Relaxed structures: TiHf2NbC4

Biaxial strain was applied to TiHf2NbC4 in the (100) plane. Positive strain is tensile. Indices refer to the conventional cell of the ordered crystal (C2/m). On the hexagonal axes of the simpler crystal in which Ti and Nb aren't told apart, (100) is of the type {0001}. The atoms and the rest of the lattice relaxed, so that the only stress is the imposed one.

TiHf2NbC4 (C2/m), relaxed in r2SCAN:
{"group": "C2/m", "cell": {"a": 10.618, "b": 3.2, "c": 5.538, "beta": 100.04}, "sites": [["C", "4i", 0.1196, 0, 0.8747], ["C", "4i", 0.1208, 0.5, 0.3715], ["Hf", "4i", 0.2489, 0, 0.2482], ["Nb", "2c", 0, 0, 0.5], ["Ti", "2b", 0, 0.5, 0]]}

TiHf2NbC4 (C2/m), -1.6% biaxial strain in the (100) plane, relaxed in r2SCAN:
{"group": "C2/m", "cell": {"a": 10.697, "b": 3.149, "c": 5.449, "beta": 99.8}, "sites": [["C", "4i", 0.1193, 0, 0.875], ["C", "4i", 0.1208, 0.5, 0.3712], ["Hf", "4i", 0.2491, 0, 0.2485], ["Nb", "2c", 0, 0, 0.5], ["Ti", "2b", 0, 0.5, 0]]}

TiHf2NbC4 (C2/m), -1.6% biaxial strain in the (100) plane, relaxed in PBEsol:
{"group": "C2/m", "cell": {"a": 10.631, "b": 3.126, "c": 5.409, "beta": 99.76}, "sites": [["C", "4i", 0.1189, 0, 0.8753], ["C", "4i", 0.1206, 0.5, 0.3708], ["Hf", "4i", 0.2494, 0, 0.2487], ["Nb", "2c", 0, 0, 0.5], ["Ti", "2b", 0, 0.5, 0]]}

TiHf2NbC4 (C2/m), -0.8% biaxial strain in the (100) plane, relaxed in r2SCAN:
{"group": "C2/m", "cell": {"a": 10.657, "b": 3.174, "c": 5.494, "beta": 99.92}, "sites": [["C", "4i", 0.1195, 0, 0.8749], ["C", "4i", 0.1208, 0.5, 0.3714], ["Hf", "4i", 0.249, 0, 0.2483], ["Nb", "2c", 0, 0, 0.5], ["Ti", "2b", 0, 0.5, 0]]}

TiHf2NbC4 (C2/m), -0.8% biaxial strain in the (100) plane, relaxed in PBEsol:
{"group": "C2/m", "cell": {"a": 10.586, "b": 3.152, "c": 5.453, "beta": 99.89}, "sites": [["C", "4i", 0.1191, 0, 0.8751], ["C", "4i", 0.1206, 0.5, 0.371], ["Hf", "4i", 0.2493, 0, 0.2486], ["Nb", "2c", 0, 0, 0.5], ["Ti", "2b", 0, 0.5, 0]]}

TiHf2NbC4 (C2/m), +0.8% biaxial strain in the (100) plane, relaxed in r2SCAN:
{"group": "C2/m", "cell": {"a": 10.58, "b": 3.226, "c": 5.582, "beta": 100.16}, "sites": [["C", "4i", 0.1197, 0, 0.8746], ["C", "4i", 0.1208, 0.5, 0.3717], ["Hf", "4i", 0.2488, 0, 0.2481], ["Nb", "2c", 0, 0, 0.5], ["Ti", "2b", 0, 0.5, 0]]}

TiHf2NbC4 (C2/m), +0.8% biaxial strain in the (100) plane, relaxed in PBEsol:
{"group": "C2/m", "cell": {"a": 10.498, "b": 3.203, "c": 5.541, "beta": 100.14}, "sites": [["C", "4i", 0.1193, 0, 0.8748], ["C", "4i", 0.1206, 0.5, 0.3714], ["Hf", "4i", 0.2491, 0, 0.2483], ["Nb", "2c", 0, 0, 0.5], ["Ti", "2b", 0, 0.5, 0]]}

TiHf2NbC4 (C2/m), +1.6% biaxial strain in the (100) plane, relaxed in r2SCAN:
{"group": "C2/m", "cell": {"a": 10.542, "b": 3.251, "c": 5.627, "beta": 100.28}, "sites": [["C", "4i", 0.1199, 0, 0.8744], ["C", "4i", 0.1208, 0.5, 0.3719], ["Hf", "4i", 0.2487, 0, 0.2479], ["Nb", "2c", 0, 0, 0.5], ["Ti", "2b", 0, 0.5, 0]]}

TiHf2NbC4 (C2/m), +1.6% biaxial strain in the (100) plane, relaxed in PBEsol:
{"group": "C2/m", "cell": {"a": 10.456, "b": 3.228, "c": 5.585, "beta": 100.27}, "sites": [["C", "4i", 0.1194, 0, 0.8747], ["C", "4i", 0.1206, 0.5, 0.3716], ["Hf", "4i", 0.249, 0, 0.2482], ["Nb", "2c", 0, 0, 0.5], ["Ti", "2b", 0, 0.5, 0]]}

TiHf2NbC4 (C2/m), +1.6% biaxial strain in the (100) plane, other dimensions held, relaxed in r2SCAN:
{"group": "C2/m", "cell": {"a": 10.623, "b": 3.251, "c": 5.627, "beta": 100.19}, "sites": [["C", "4i", 0.1199, 0, 0.8743], ["C", "4i", 0.1208, 0.5, 0.372], ["Hf", "4i", 0.2487, 0, 0.248], ["Nb", "2c", 0, 0, 0.5], ["Ti", "2b", 0, 0.5, 0]]}

TiHf2NbC4 (C2/m), +1.6% biaxial strain in the (100) plane, other dimensions held, relaxed in PBEsol:
{"group": "C2/m", "cell": {"a": 10.547, "b": 3.228, "c": 5.585, "beta": 100.17}, "sites": [["C", "4i", 0.1195, 0, 0.8745], ["C", "4i", 0.1206, 0.5, 0.3717], ["Hf", "4i", 0.249, 0, 0.2482], ["Nb", "2c", 0, 0, 0.5], ["Ti", "2b", 0, 0.5, 0]]}
